Relaxed structures: VMo2TaS8

One point defect at a time was put into VMo2TaS8: S vacancy (site 6 of 8); Ta-on-Mo antisite (site 2 of 2). The perfect cell has 36 atoms. Its lattice was held, and the atoms relaxed.

VMo2TaS8 (P3m1), spin-polarized, relaxed in r2SCAN+D3(BJ):
{"group": "P3m1", "cell": {"a": 3.211, "c": 24.436}, "sites": [["Mo", "1b", "1/3", "2/3", 0.8758], ["Mo", "1c", "2/3", "1/3", 0.1263], ["S", "1b", "1/3", "2/3", 0.0634], ["S", "1b", "1/3", "2/3", 0.1894], ["S", "1b", "1/3", "2/3", 0.5587], ["S", "1b", "1/3", "2/3", 0.6884], ["S", "1c", "2/3", "1/3", 0.3142], ["S", "1c", "2/3", "1/3", 0.4344], ["S", "1c", "2/3", "1/3", 0.8128], ["S", "1c", "2/3", "1/3", 0.9388], ["Ta", "1c", "2/3", "1/3", 0.6235], ["V", "1b", "1/3", "2/3", 0.3744]]}

VMo2TaS8 (P3m1), spin-polarized, relaxed in rVV10:
{"group": "P3m1", "cell": {"a": 3.255, "c": 24.555}, "sites": [["Mo", "1b", "1/3", "2/3", 0.1267], ["Mo", "1c", "2/3", "1/3", 0.8759], ["S", "1b", "1/3", "2/3", 0.3136], ["S", "1b", "1/3", "2/3", 0.4345], ["S", "1b", "1/3", "2/3", 0.8123], ["S", "1b", "1/3", "2/3", 0.9395], ["S", "1c", "2/3", "1/3", 0.0631], ["S", "1c", "2/3", "1/3", 0.1903], ["S", "1c", "2/3", "1/3", 0.5578], ["S", "1c", "2/3", "1/3", 0.6889], ["Ta", "1b", "1/3", "2/3", 0.6233], ["V", "1c", "2/3", "1/3", 0.3741]]}

A neutral S vacancy (site 6 of 8) in VMo2TaS8 (P3m1), 36-atom cell, spin-polarized, relaxed in r2SCAN+D3(BJ):
{"group": "P31m", "cell": {"a": 5.562, "c": 24.436}, "sites": [["Mo", "1a", 0, 0, 0.1243], ["Mo", "2b", "1/3", "2/3", 0.1245], ["Mo", "3c", 0, 0.6667, 0.8733], ["S", "1a", 0, 0, 0.4401], ["S", "1a", 0, 0, 0.8103], ["S", "1a", 0, 0, 0.9362], ["S", "2b", "1/3", "2/3", 0.312], ["S", "2b", "1/3", "2/3", 0.4428], ["S", "2b", "1/3", "2/3", 0.8103], ["S", "2b", "1/3", "2/3", 0.9362], ["S", "3c", 0, 0.6665, 0.0614], ["S", "3c", 0, 0.6665, 0.6851], ["S", "3c", 0, 0.667, 0.5651], ["S", "3c", 0, 0.6671, 0.1874], ["Ta", "3c", 0, 0.6622, 0.3781], ["V", "1a", 0, 0, 0.6251], ["V", "2b", "1/3", "2/3", 0.625]]}

A neutral S vacancy (site 6 of 8) in VMo2TaS8 (P3m1), 36-atom cell, spin-polarized, relaxed in rVV10:
{"group": "P31m", "cell": {"a": 5.638, "c": 24.555}, "sites": [["Mo", "1a", 0, 0, 0.1246], ["Mo", "2b", "1/3", "2/3", 0.1247], ["Mo", "3c", 0, 0.6667, 0.873], ["S", "1a", 0, 0, 0.4402], ["S", "1a", 0, 0, 0.8094], ["S", "1a", 0, 0, 0.9366], ["S", "2b", "1/3", "2/3", 0.311], ["S", "2b", "1/3", "2/3", 0.4433], ["S", "2b", "1/3", "2/3", 0.8094], ["S", "2b", "1/3", "2/3", 0.9366], ["S", "3c", 0, 0.6665, 0.6857], ["S", "3c", 0, 0.6665, 0.061], ["S", "3c", 0, 0.6671, 0.1883], ["S", "3c", 0, 0.6672, 0.5649], ["Ta", "3c", 0, 0.6614, 0.3779], ["V", "1a", 0, 0, 0.6254], ["V", "2b", "1/3", "2/3", 0.6252]]}

A neutral Ta-on-Mo antisite (site 2 of 2) in VMo2TaS8 (P3m1), 36-atom cell, spin-polarized, relaxed in r2SCAN+D3(BJ):
{"group": "P31m", "cell": {"a": 5.562, "c": 24.436}, "sites": [["Mo", "2b", "1/3", "2/3", 0.1237], ["Mo", "3c", 0, 0.6667, 0.8741], ["S", "1a", 0, 0, 0.3114], ["S", "1a", 0, 0, 0.4412], ["S", "1a", 0, 0, 0.8111], ["S", "1a", 0, 0, 0.9371], ["S", "2b", "1/3", "2/3", 0.3114], ["S", "2b", "1/3", "2/3", 0.4412], ["S", "2b", "1/3", "2/3", 0.8111], ["S", "2b", "1/3", "2/3", 0.9371], ["S", "3c", 0, 0.6613, 0.1872], ["S", "3c", 0, 0.6616, 0.0605], ["S", "3c", 0, 0.6667, 0.5657], ["S", "3c", 0, 0.6667, 0.6858], ["Ta", "1a", 0, 0, 0.1239], ["Ta", "3c", 0, 0.6667, 0.3763], ["V", "1a", 0, 0, 0.6258], ["V", "2b", "1/3", "2/3", 0.6258]]}

A neutral Ta-on-Mo antisite (site 2 of 2) in VMo2TaS8 (P3m1), 36-atom cell, spin-polarized, relaxed in rVV10:
{"group": "P31m", "cell": {"a": 5.638, "c": 24.555}, "sites": [["Mo", "2b", "1/3", "2/3", 0.1237], ["Mo", "3c", 0, 0.6667, 0.8736], ["S", "1a", 0, 0, 0.311], ["S", "1a", 0, 0, 0.4422], ["S", "1a", 0, 0, 0.81], ["S", "1a", 0, 0, 0.9372], ["S", "2b", "1/3", "2/3", 0.311], ["S", "2b", "1/3", "2/3", 0.4422], ["S", "2b", "1/3", "2/3", 0.81], ["S", "2b", "1/3", "2/3", 0.9372], ["S", "3c", 0, 0.6615, 0.1878], ["S", "3c", 0, 0.6618, 0.0597], ["S", "3c", 0, 0.6667, 0.5656], ["S", "3c", 0, 0.6667, 0.6865], ["Ta", "1a", 0, 0, 0.1238], ["Ta", "3c", 0, 0.6667, 0.3766], ["V", "1a", 0, 0, 0.626], ["V", "2b", "1/3", "2/3", 0.626]]}
